Relaxed structures: W4STe7

In W4STe7, one W atom in 8 (site 1 of 4) was replaced by Mo or Ta. All runs used one cell of 24 atoms, in which the atoms and the lattice relaxed.

W4STe7 (P1), relaxed in r2SCAN+rVV10 (our DFT code):
24
Lattice="-1.2226 3.4883 5.9118 1.2227 3.4889 -5.9122 -14.4553 -1.7446 0.0675" pbc="T T T"
W -2.671 3.489 -4.653
Te -11.942 1.744 -3.536
Te -4.865 3.489 -3.051
S -8.676 1.744 -2.855
Te -1.287 3.489 -2.32
W -3.272 1.744 -1.71
W -3.272 5.233 -1.711
W -10.476 1.744 -1.249
Te -12.435 0 -0.534
Te -12.435 3.489 -0.534
Te -5.461 1.744 -0.108
Te -5.461 5.233 -0.108
Te -8.942 0 0.188
Te -8.942 3.489 0.188
Te -1.91 1.744 0.634
Te -1.91 5.233 0.634
W -3.894 3.488 1.259
W -11.127 -0.001 1.862
W -11.127 3.488 1.862
Te -13.165 1.744 2.376
Te -6.088 3.488 2.861
S -9.898 1.744 3.057
Te -2.509 3.488 3.592
W -11.699 1.744 4.663

W4STe7 (started in P1), relaxed in rVV10 (our DFT code) (doubtful: it relaxed to a cell whose proportions differ from the given one's by over 8%):
{"group": "Cm", "cell": {"a": 28.995, "b": 3.545, "c": 6.135, "beta": 102.13}, "sites": [["S", "2a", 0.32, 0.5, 0.4893], ["Te", "2a", 0.0603, 0, 0.3928], ["Te", "2a", 0.0609, 0.5, 0.8934], ["Te", "2a", 0.1909, 0.5, 0.0242], ["Te", "2a", 0.1915, 0, 0.5216], ["Te", "2a", 0.3072, 0, 0.9737], ["Te", "2a", 0.435, 0, 0.1007], ["Te", "2a", 0.4397, 0.5, 0.6091], ["W", "2a", 0.1257, 0.5, 0.2929], ["W", "2a", 0.126, 0, 0.7899], ["W", "2a", 0.3714, 0.5, 0.2202], ["W", "2a", 0.3717, 0, 0.6922]]}

W4STe7 (P1), relaxed in r2SCAN+rVV10+SOC (our DFT code):
24
Lattice="-1.2227 3.4887 5.9131 1.2227 3.4894 -5.9135 -14.4407 -1.7447 0.0706" pbc="T T T"
W -2.667 3.489 -4.653
Te -11.934 1.744 -3.535
Te -4.862 3.489 -3.051
S -8.663 1.744 -2.854
Te -1.281 3.489 -2.319
W -3.268 1.745 -1.711
W -3.268 5.234 -1.711
W -10.465 1.745 -1.25
Te -12.423 0 -0.532
Te -12.423 3.489 -0.532
Te -5.457 1.744 -0.107
Te -5.457 5.233 -0.107
Te -8.932 0.001 0.19
Te -8.932 3.49 0.19
Te -1.906 1.744 0.635
Te -1.906 5.233 0.635
W -3.89 3.489 1.26
W -11.117 -0.001 1.867
W -11.117 3.488 1.867
Te -13.156 1.744 2.378
Te -6.085 3.489 2.862
S -9.886 1.744 3.059
Te -2.504 3.489 3.594
W -11.687 1.744 4.664

W4STe7 (P1), relaxed in optB88-vdW (CP2K):
24
Lattice="-1.2461 3.5575 6.0273 1.2464 3.5582 -6.0276 -14.704 -1.7795 0.0751" pbc="T T T"
W -2.721 3.558 -4.74
Te -12.139 1.779 -3.6
Te -4.945 3.557 -3.105
S -8.842 1.779 -2.915
Te -1.322 3.557 -2.364
W -3.334 1.779 -1.743
W -3.334 5.336 -1.743
W -10.641 1.779 -1.283
Te -12.62 0 -0.536
Te -12.62 3.558 -0.537
Te -5.549 1.779 -0.103
Te -5.549 5.336 -0.104
Te -9.097 0 0.194
Te -9.097 3.558 0.193
Te -1.96 1.778 0.646
Te -1.959 5.336 0.646
W -3.967 3.557 1.288
W -11.313 -0.001 1.917
W -11.313 3.557 1.917
Te -13.386 1.778 2.427
Te -6.191 3.557 2.922
S -10.089 1.778 3.113
Te -2.569 3.557 3.663
W -11.887 1.779 4.744

Mo substituting for W (site 1 of 4) in W4STe7 (P1), 1 in 8, relaxed in r2SCAN+rVV10 (our DFT code):
24
Lattice="-1.2226 3.4886 5.9141 1.2237 3.4886 -5.9139 -14.4535 -1.7461 0.0689" pbc="T T T"
W -2.67 3.489 -4.655
Te -11.937 1.743 -3.53
Te -4.863 3.489 -3.052
S -8.677 1.742 -2.861
Te -1.285 3.489 -2.32
W -3.271 1.744 -1.711
W -3.271 5.233 -1.71
Mo -10.483 1.742 -1.241
Te -12.436 -0.002 -0.533
Te -12.435 3.487 -0.533
Te -5.459 1.745 -0.108
Te -5.459 5.233 -0.107
Te -8.939 0 0.188
Te -8.939 3.484 0.189
Te -1.91 1.744 0.635
Te -1.909 5.233 0.635
W -3.893 3.489 1.259
W -11.122 -0.007 1.858
W -11.121 3.491 1.858
Te -13.156 1.743 2.379
Te -6.086 3.489 2.862
S -9.901 1.742 3.059
Te -2.509 3.488 3.594
W -11.698 1.742 4.674

Mo substituting for W (site 1 of 4) in W4STe7 (P1), 1 in 8, relaxed in rVV10 (our DFT code) (doubtful: it relaxed to a cell whose proportions differ from the given one's by over 8%):
24
Lattice="-1.2443 3.5454 6.0088 1.2431 3.5454 -6.009 -14.4974 -1.7698 0.1111" pbc="T T T"
W -2.671 3.546 -4.719
Te -11.988 1.775 -3.556
Te -4.905 3.546 -3.092
S -8.674 1.775 -2.875
Te -1.259 3.546 -2.348
W -3.28 1.774 -1.733
W -3.281 5.319 -1.733
Mo -10.505 1.775 -1.233
Te -12.489 0.002 -0.508
Te -12.49 3.548 -0.508
Te -5.505 1.773 -0.104
Te -5.506 5.319 -0.103
Te -8.938 0.005 0.224
Te -8.939 3.545 0.224
Te -1.897 1.774 0.653
Te -1.898 5.319 0.653
W -3.915 3.546 1.29
W -11.154 -0.003 1.926
W -11.155 3.553 1.926
Te -13.227 1.775 2.448
Te -6.149 3.546 2.917
S -9.917 1.775 3.14
Te -2.503 3.546 3.661
W -11.74 1.775 4.778

Mo substituting for W (site 1 of 4) in W4STe7 (P1), 1 in 8, relaxed in r2SCAN+rVV10+SOC (our DFT code):
24
Lattice="-1.2212 3.4892 5.9154 1.2225 3.4892 -5.9151 -14.4355 -1.747 0.0694" pbc="T T T"
W -2.666 3.489 -4.654
Te -11.926 1.743 -3.53
Te -4.861 3.489 -3.052
S -8.663 1.743 -2.862
Te -1.28 3.488 -2.32
W -3.267 1.744 -1.712
W -3.266 5.233 -1.711
Mo -10.469 1.743 -1.243
Te -12.422 -0.002 -0.532
Te -12.422 3.488 -0.532
Te -5.455 1.744 -0.107
Te -5.454 5.234 -0.107
Te -8.926 0 0.188
Te -8.925 3.485 0.188
Te -1.905 1.744 0.635
Te -1.904 5.233 0.635
W -3.888 3.489 1.261
W -11.108 -0.008 1.86
W -11.108 3.493 1.86
Te -13.143 1.743 2.381
Te -6.082 3.489 2.864
S -9.887 1.743 3.059
Te -2.502 3.488 3.595
W -11.683 1.743 4.675

Mo substituting for W (site 1 of 4) in W4STe7 (P1), 1 in 8, relaxed in optB88-vdW (CP2K):
24
Lattice="-1.2421 3.5574 6.0294 1.2444 3.5573 -6.0289 -14.6973 -1.7832 0.069" pbc="T T T"
W -2.721 3.557 -4.743
Te -12.131 1.776 -3.599
Te -4.944 3.557 -3.107
S -8.84 1.775 -2.929
Te -1.321 3.556 -2.368
W -3.332 1.778 -1.745
W -3.332 5.335 -1.744
Mo -10.646 1.775 -1.278
Te -12.619 -0.005 -0.539
Te -12.618 3.557 -0.539
Te -5.547 1.779 -0.105
Te -5.546 5.336 -0.104
Te -9.09 -0.004 0.189
Te -9.088 3.552 0.189
Te -1.957 1.777 0.643
Te -1.957 5.334 0.643
W -3.964 3.556 1.286
W -11.301 -0.01 1.906
W -11.3 3.56 1.906
Te -13.369 1.776 2.427
Te -6.187 3.557 2.922
S -10.085 1.775 3.109
Te -2.564 3.556 3.661
W -11.879 1.775 4.753

Ta substituting for W (site 1 of 4) in W4STe7 (P1), 1 in 8, relaxed in r2SCAN+rVV10 (our DFT code):
24
Lattice="-1.2289 3.5156 5.9584 1.2227 3.5161 -5.96 -14.2942 -1.7451 0.1064" pbc="T T T"
W -2.662 3.519 -4.678
Te -11.809 1.766 -3.557
Te -4.843 3.518 -3.056
S -8.536 1.769 -2.884
Te -1.286 3.521 -2.332
W -3.263 1.761 -1.712
W -3.266 5.278 -1.713
Ta -10.31 1.767 -1.236
Te -12.29 -0.014 -0.498
Te -12.292 3.546 -0.499
Te -5.437 1.76 -0.087
Te -5.44 5.276 -0.089
Te -8.797 -0.01 0.228
Te -8.801 3.547 0.227
Te -1.911 1.764 0.645
Te -1.913 5.278 0.644
W -3.889 3.52 1.281
W -10.968 -0.002 1.907
W -10.971 3.537 1.907
Te -13.003 1.766 2.424
Te -6.07 3.518 2.903
S -9.791 1.769 3.085
Te -2.511 3.521 3.626
W -11.543 1.767 4.719

Ta substituting for W (site 1 of 4) in W4STe7 (P1), 1 in 8, relaxed in rVV10 (our DFT code) (doubtful: it relaxed to a cell whose proportions differ from the given one's by over 8%):
24
Lattice="-1.2438 3.5713 6.0528 1.2434 3.5719 -6.0533 -14.376 -1.7843 0.134" pbc="T T T"
W -2.661 3.571 -4.74
Te -11.895 1.787 -3.594
Te -4.882 3.572 -3.095
S -8.569 1.788 -2.911
Te -1.256 3.572 -2.358
W -3.27 1.785 -1.733
W -3.271 5.359 -1.733
Ta -10.367 1.786 -1.24
Te -12.38 -0.02 -0.488
Te -12.38 3.593 -0.488
Te -5.48 1.786 -0.081
Te -5.48 5.358 -0.083
Te -8.833 -0.019 0.249
Te -8.834 3.593 0.248
Te -1.895 1.787 0.664
Te -1.894 5.357 0.664
W -3.906 3.573 1.313
W -11.036 -0.01 1.959
W -11.036 3.584 1.96
Te -13.109 1.787 2.479
Te -6.127 3.572 2.958
S -9.841 1.787 3.151
Te -2.499 3.572 3.694
W -11.617 1.787 4.808

Ta substituting for W (site 1 of 4) in W4STe7 (P1), 1 in 8, relaxed in r2SCAN+rVV10+SOC (our DFT code):
24
Lattice="-1.2247 3.5128 5.9567 1.2247 3.5129 -5.9568 -14.324 -1.756 0.0976" pbc="T T T"
W -2.659 3.512 -4.676
Te -11.841 1.757 -3.561
Te -4.844 3.513 -3.056
S -8.55 1.757 -2.889
Te -1.281 3.513 -2.331
W -3.261 1.756 -1.713
W -3.261 5.27 -1.713
Ta -10.337 1.756 -1.249
Te -12.319 -0.02 -0.506
Te -12.318 3.533 -0.506
Te -5.438 1.756 -0.089
Te -5.438 5.27 -0.09
Te -8.825 -0.021 0.223
Te -8.825 3.534 0.222
Te -1.908 1.757 0.644
Te -1.907 5.269 0.644
W -3.886 3.514 1.281
W -11.003 -0.008 1.906
W -11.003 3.521 1.906
Te -13.038 1.757 2.415
Te -6.069 3.513 2.901
S -9.803 1.757 3.08
Te -2.505 3.513 3.625
W -11.57 1.757 4.702

Ta substituting for W (site 1 of 4) in W4STe7 (P1), 1 in 8, relaxed in optB88-vdW (CP2K):
24
Lattice="-1.2455 3.5815 6.07 1.247 3.5818 -6.0699 -14.5867 -1.7934 0.0973" pbc="T T T"
W -2.713 3.582 -4.763
Te -12.044 1.789 -3.627
Te -4.926 3.581 -3.109
S -8.746 1.789 -2.955
Te -1.32 3.581 -2.376
W -3.326 1.79 -1.744
W -3.325 5.372 -1.745
Ta -10.513 1.788 -1.279
Te -12.514 -0.02 -0.515
Te -12.513 3.599 -0.515
Te -5.529 1.79 -0.086
Te -5.527 5.373 -0.086
Te -8.99 -0.021 0.218
Te -8.99 3.598 0.218
Te -1.958 1.791 0.655
Te -1.957 5.371 0.655
W -3.961 3.581 1.308
W -11.191 -0.013 1.944
W -11.19 3.59 1.945
Te -13.263 1.789 2.461
Te -6.173 3.582 2.961
S -10.018 1.789 3.126
Te -2.566 3.58 3.693
W -11.767 1.789 4.785
